Relaxed structures: Ba3Lu4O9

In Ba3Lu4O9, every Lu atom was replaced by Sc or La. Each began in the structure of Ba3Lu4O9, and the atoms and the lattice relaxed within its symmetry.

Ba3Lu4O9 (R32), relaxed in r2SCAN:
{"group": "R32", "cell": {"a": 5.999, "c": 24.894}, "sites": [["Ba", "3a", 0, 0, 0], ["Ba", "6c", 0, 0, 0.4183], ["Lu", "6c", 0, 0, 0.157], ["Lu", "6c", 0, 0, 0.2819], ["O", "9d", 0, 0.5497, 0], ["O", "18f", 0.0121, 0.4611, 0.4436]]}

Ba3Lu4O9 (R32), relaxed in r2SCAN+D3(BJ):
{"group": "R32", "cell": {"a": 5.979, "c": 24.823}, "sites": [["Ba", "3a", 0, 0, 0], ["Ba", "6c", 0, 0, 0.4185], ["Lu", "6c", 0, 0, 0.157], ["Lu", "6c", 0, 0, 0.282], ["O", "9d", 0, 0.5499, 0], ["O", "18f", 0.0119, 0.4606, 0.4435]]}

Ba3La4O9 (R32), relaxed in PBEsol:
{"group": "R32", "cell": {"a": 6.312, "c": 26.772}, "sites": [["Ba", "3a", 0, 0, 0], ["Ba", "6c", 0, 0, 0.4139], ["La", "6c", 0, 0, 0.1536], ["La", "6c", 0, 0, 0.2815], ["O", "9d", 0, 0.5958, 0], ["O", "18f", 0.0156, 0.4059, 0.444]]}

Ba3La4O9 (R32), relaxed in r2SCAN+D3(BJ):
{"group": "R32", "cell": {"a": 6.352, "c": 26.907}, "sites": [["Ba", "3a", 0, 0, 0], ["Ba", "6c", 0, 0, 0.4141], ["La", "6c", 0, 0, 0.1535], ["La", "6c", 0, 0, 0.2817], ["O", "9d", 0, 0.5948, 0], ["O", "18f", 0.0141, 0.4063, 0.4438]]}

Ba3Sc4O9 (R-3m), held on the lattice of Ba3Lu4O9, relaxed in r2SCAN:
{"group": "R-3m", "cell": {"a": 5.999, "c": 24.893}, "sites": [["Ba", "3a", 0, 0, 0], ["Ba", "6c", 0, 0, 0.4175], ["O", "9e", 0, 0.5, 0], ["O", "18h", 0.013, 0.5065, 0.4443], ["Sc", "6c", 0, 0, 0.156], ["Sc", "6c", 0, 0, 0.2808]]}

Ba3Sc4O9 (R-3m), held on the lattice of Ba3Lu4O9, relaxed in PBEsol:
{"group": "R-3m", "cell": {"a": 5.961, "c": 24.754}, "sites": [["Ba", "3a", 0, 0, 0], ["Ba", "6c", 0, 0, 0.4168], ["O", "9e", 0, 0.5, 0], ["O", "18h", 0.0127, 0.5064, 0.4441], ["Sc", "6c", 0, 0, 0.1558], ["Sc", "6c", 0, 0, 0.2805]]}
